Magnetic moments of SrNi2B2O7 (C2)

The starting structure is that of SrAl2B2O7 (R32), with Al replaced by Ni.

VASP relaxed the atoms and the lattice in PBE+U, with PBE PAW potentials (B, O, Ni_pv, Sr_sv), a 520 eV cutoff, Gaussian smearing of 0.05 eV, U = 6.2 eV on Ni d and 5×3×5 k-points along the computed cell's own vectors. r2SCAN was run once at that geometry, with no U, from the same starting spins. The spins are collinear and spin–orbit coupling is left out, so no moment has an orbital part. An atom's moment is the part within a sphere round it, so the atoms' moments needn't add up to the cell's. In a test, such moments on V to Ni lay typically 0.2 to 0.4 μB from measured ordered moments. In a test, a search of spin orders like the one below ended with antiparallel spins for three in four known antiferromagnets, and with parallel ones for seven in eight ferromagnets.

Computing times, on virtual CPUs of a shared server
Method | k-points | Work | Runs | Total CPU time
PBE+U (VASP) | 5×3×5 | 1 cell of 24 atoms, relaxed | 31 | 18 h
r2SCAN (VASP) | 5×3×5 | 1 cell of 24 atoms, fixed geometry | 1 | 78 min
A total includes any relaxation, mostly from another method's geometry, and further runs for band edges, spin states, other properties or references, whose cells and meshes can differ.

The PBE+U formation energy is against the pure elements, each relaxed by the same method but with no U on Ni. It includes the fitted corrections of Wang et al. (2021) that the Materials Project uses: −0.687 eV for each O and −2.541 eV for each Ni. In a test on known compounds, such values lay typically 0.05 eV per atom from measured enthalpies, and over 0.18 in one case of ten. It doesn't show whether the crystal is stable against other compounds.

Property | Method and value
Net spin moment of the 24-atom cell | PBE+U gives 0.00 μB, r2SCAN gives 0.00 μB
Formation energy | PBE+U gives −2.122 eV/atom
Volume | PBE+U gives 14.91 Å³ per atom

In PBE+U the state given has antiparallel spins that cancel, and a gap at the computed k-points. Its spins started with sizes of 3 μB on Ni. The cell was doubled to hold this order. The crystal was first relaxed from a start with parallel spins, and two other patterns of signs were then tried at that geometry. The lower lay 137 meV per atom of Ni below the first state, so it was relaxed in its turn and is the one given. The first had parallel spins, with a net moment of 12.00 μB for this cell. An order that wasn't tried may lie lower. The relaxation kept the symmetry of the atoms and their starting spins. Any distortions of under 0.02 Å were then averaged out. The crystal started in the space group R32 and ended in C2. That change may belong to this one state at 0 K, and need not be seen in a sample.

The crystal is monoclinic (C2). Its 24-atom cell in POSCAR format:
SrNi2B2O7
1.0
-4.9988 0 0
0 -8.6567 -0.014
-2.4994 1.4563 8.2739
B O Ni Sr
4 14 4 2
Direct
0.5995 0.1359 0.7953
0.8948 0.3641 0.2047
0.0995 0.6359 0.7953
0.3948 0.8641 0.2047
0.6262 0.3453 0.1924
0.5125 0.0081 0.1957
0.056 0.2337 0.2035
0.2765 0.25 0.5
0.2083 0.4919 0.8043
0.3185 0.1547 0.8076
0.7595 0.2663 0.7965
0.1262 0.8453 0.1924
0.0125 0.5081 0.1957
0.556 0.7337 0.2035
0.7765 0.75 0.5
0.7083 0.9919 0.8043
0.8185 0.6547 0.8076
0.2595 0.7663 0.7965
0.3554 0.2117 0.289
0.1444 0.2883 0.711
0.8554 0.7117 0.289
0.6444 0.7883 0.711
0.9984 0 0
0.4984 0.5 0

Spin moments in μB, in the same order of atoms:
PBE+U: 0.00 0.00 0.00 0.00 0.13 0.10 0.12 0.00 −0.10 −0.13 −0.12 −0.13 −0.10 −0.12 0.00 0.10 0.13 0.12 2.06 −2.06 −2.06 2.06 0.00 0.00
r2SCAN: 0.00 0.00 0.00 0.00 0.16 0.12 0.13 0.00 −0.12 −0.16 −0.13 −0.16 −0.12 −0.13 0.00 0.12 0.16 0.13 1.86 −1.86 −1.86 1.86 0.00 0.00